Relaxed structures: FeRh4Si2

In FeRh4Si2, every Rh atom was replaced by Co, Pd or Ir. Each began in the structure of FeRh4Si2, and the atoms and the lattice relaxed within its symmetry.

FeRh4Si2 (R-3m), spin-polarized, relaxed in LDA (GPAW):
{"group": "R-3m", "cell": {"a": 4.024, "c": 19.822}, "sites": [["Fe", "3a", 0, 0, 0], ["Rh", "6c", 0, 0, 0.1254], ["Rh", "6c", 0, 0, 0.3755], ["Si", "6c", 0, 0, 0.2457]]}

FeRh4Si2 (R-3m), spin-polarized, relaxed in OFR2 (VASP):
{"group": "R-3m", "cell": {"a": 4.052, "c": 19.944}, "sites": [["Fe", "3a", 0, 0, 0], ["Rh", "6c", 0, 0, 0.1254], ["Rh", "6c", 0, 0, 0.3752], ["Si", "6c", 0, 0, 0.2455]]}

FeRh4Si2 (R-3m), spin-polarized, relaxed in TPSS (VASP):
{"group": "R-3m", "cell": {"a": 4.073, "c": 19.958}, "sites": [["Fe", "3a", 0, 0, 0], ["Rh", "6c", 0, 0, 0.1257], ["Rh", "6c", 0, 0, 0.3756], ["Si", "6c", 0, 0, 0.2463]]}

FeIr4Si2 (R-3m), spin-polarized, relaxed in LDA (GPAW):
{"group": "R-3m", "cell": {"a": 4.03, "c": 20.065}, "sites": [["Fe", "3a", 0, 0, 0], ["Ir", "6c", 0, 0, 0.1251], ["Ir", "6c", 0, 0, 0.3751], ["Si", "6c", 0, 0, 0.2445]]}

FeIr4Si2 (R-3m), spin-polarized, relaxed in OFR2 (VASP):
{"group": "R-3m", "cell": {"a": 4.073, "c": 20.221}, "sites": [["Fe", "3a", 0, 0, 0], ["Ir", "6c", 0, 0, 0.125], ["Ir", "6c", 0, 0, 0.3749], ["Si", "6c", 0, 0, 0.2441]]}

FeIr4Si2 (R-3m), spin-polarized, relaxed in TPSS (VASP):
{"group": "R-3m", "cell": {"a": 4.091, "c": 20.228}, "sites": [["Fe", "3a", 0, 0, 0], ["Ir", "6c", 0, 0, 0.1253], ["Ir", "6c", 0, 0, 0.3753], ["Si", "6c", 0, 0, 0.2448]]}

FePd4Si2 (R-3m), held on the lattice of FeRh4Si2, spin-polarized, relaxed in PBEsol (VASP):
{"group": "R-3m", "cell": {"a": 4.05, "c": 19.895}, "sites": [["Fe", "3a", 0, 0, 0], ["Pd", "6c", 0, 0, 0.1312], ["Pd", "6c", 0, 0, 0.3899], ["Si", "6c", 0, 0, 0.2552]]}
